Crystal record: V3RuPd2As3 (Cm)

The starting structure is that of TiRuAs (Ima2), with Ti replaced by V, and the Ru on one of its sites replaced by Pd.

Method
VASP relaxed the atoms and the lattice in PBE, with PBE PAW potentials (V_pv, As, Ru_pv, Pd), a 520 eV cutoff, Gaussian smearing of 0.1 eV and 5×5×5 k-points along the computed cell's own vectors. The spins are collinear and spin–orbit coupling is left out, so no moment has an orbital part. An atom's moment is the part within a sphere round it, so the atoms' moments needn't add up to the cell's. In a test, such moments on V to Ni lay typically 0.2 to 0.4 μB from measured ordered moments. In a test, a search of spin orders like the one below ended with antiparallel spins for three in four known antiferromagnets, and with parallel ones for seven in eight ferromagnets.

Computing times, on virtual CPUs of a shared Intel Xeon server
Method | k-points | Work | Runs | Total CPU time
PBE (VASP) | 5×5×5 | 1 cell of 18 atoms, relaxed | 13 | 11 h
A total includes any relaxation, mostly from another method's geometry, and further runs for band edges, spin states, other properties or references, whose cells and meshes can differ.

The relaxed crystal lies within 0.1 Å of the higher symmetry Imm2. In a test of crystals so near a higher symmetry, about one in twenty had stopped over 1 meV per atom short of its minimum. The PBE formation energy is against the pure elements, each relaxed by the same method, and has no fitted corrections. In a test on known compounds, such values lay typically 0.05 eV per atom from measured enthalpies, and over 0.18 in one case of ten. It doesn't show whether the crystal is stable against other compounds.

Structure
The crystal is monoclinic, Cm (No. 8), with a = 12.957 Å, b = 7.607 Å, c = 6.381 Å, β = 119.4°. These and the sites are of the conventional cell, and the computed one has 18 atoms.

Element | Site | Position | Spin moment in PBE (μB)
V | 2a | 0.0482, 0, 0.2687 | 1.51
V | 2a | 0.9477, 0, 0.6556 | 1.43
V | 2a | 0.7535, 0, 0.8458 | 0.85
V | 2a | 0.2485, 0, 0.8269 | 1.61
V | 2a | 0.4520, 0, 0.6688 | 1.69
V | 2a | 0.5519, 0, 0.2555 | −1.69
As | 4b | 0.4114, 0.2540, 0.9106 | −0.04
As | 4b | 0.0880, 0.2531, 0.5896 | −0.04
As | 2a | 0.2482, 0, 0.2694 | −0.04
As | 2a | 0.7523, 0, 0.2477 | −0.01
Ru | 4b | 0.2493, 0.2561, 0.5058 | 0.02
Pd | 4b | 0.1173, 0.2450, 0.9951 | 0.00
Pd | 4b | 0.3829, 0.2408, 0.2598 | −0.02

Results
Property | Method and value
Net spin moment of the 18-atom cell | PBE gives 5.75 μB
Formation energy | PBE gives −0.292 eV/atom
Volume | PBE gives 15.22 Å³ per atom

In PBE the state given has antiparallel spins that don't cancel, and no gap or one of under 0.1 eV. Its spins started with sizes of 2.5 μB on V. The crystal was first relaxed from a start with parallel spins, and two other patterns of signs were then tried at that geometry. The lower lay 7 meV per atom of V below the first state, so it was relaxed in its turn and is the one given. The first had parallel spins, with a net moment of 8.31 μB for this cell. So small a difference leaves the true order open. The relaxation kept the symmetry of the atoms and their starting spins. Any distortions of under 0.02 Å were then averaged out. The crystal started in the space group Ima2 and ended in Cm. That change may belong to this one state at 0 K, and need not be seen in a sample.